Computed properties of TaAg2Cu3 (P4mm)

TaAg2Cu3 was derived from TaAg2Al3 (Cmm2; itself made from Al by substitution) by replacing Al by Cu.

Method
The geometry is from r2SCAN (our DFT code, 500 eV cutoff) under symmetry constraints. Values from the hybrid HSE06 (our DFT code), PBEsol (our DFT code) and the machine-learned potential MACE-MPA-0 follow a separate relaxation.

Computing times, on virtual CPUs of a shared AMD EPYC server
Method | k-points | One run
r2SCAN (our DFT code) | 12×12×3 | 52 s on 1 CPU
PBEsol (our DFT code) | 12×12×3 | 40 s on 1 CPU
SCAN (VASP) | 12×12×3 | not given
HSE06 (our DFT code) | 10×10×3 | 67 s on 4 CPUs
MACE-MPA-0 | n/a | under 1 s on 1 CPU
One run is the wall time to compute the 6-atom cell from scratch, at fixed geometry with those k-points, plus any analysis of its bands, orbitals and charges, which differs between methods.

HSE06 tends to make a metal's bands too wide and its moments too large, so a GGA is often nearer to measurement. The density of states is a broadened average over interpolated bands, and can be 20% or more from the value at the Fermi level itself.

Structure
The crystal is tetragonal (P4mm). Its primitive cell in POSCAR format:
TaAg2Cu3
1.0
1.9815 -1.9815 0
1.9815 1.9815 0
0 0 11.0589
Cu Ag Ta
3 2 1
Direct
0 0 0.0112
0.5 0.5 0.1436
0 0 0.678
0 0 0.3103
0.5 0.5 0.845
0.5 0.5 0.5118

Properties
Property | r2SCAN | HSE06 | PBEsol | MACE-MPA-0
Formation energy (eV/atom) | 0.158 | 0.164 | 0.130 | 0.141
Volume per atom (Å³) | 14.47 | 14.84 | 14.17 | 14.95
Bulk modulus (GPa) | n/a | 127 | 156 | 114
Density of states at E_F (states/eV per atom) | 0.48 | 0.45 | 0.50 | n/a
Shear modulus (GPa) | n/a | n/a | 48 | 37
Debye temperature from elasticity (K) | n/a | n/a | 283 | 249
Highest phonon at Γ (cm⁻¹) | 219 | 210 | 227 | 198

It has no band gap in r2SCAN. It has none in HSE06 either.

Stability
At 0 K, r2SCAN finds no imaginary vibration at the zone centre. In r2SCAN it is unstable against its elements.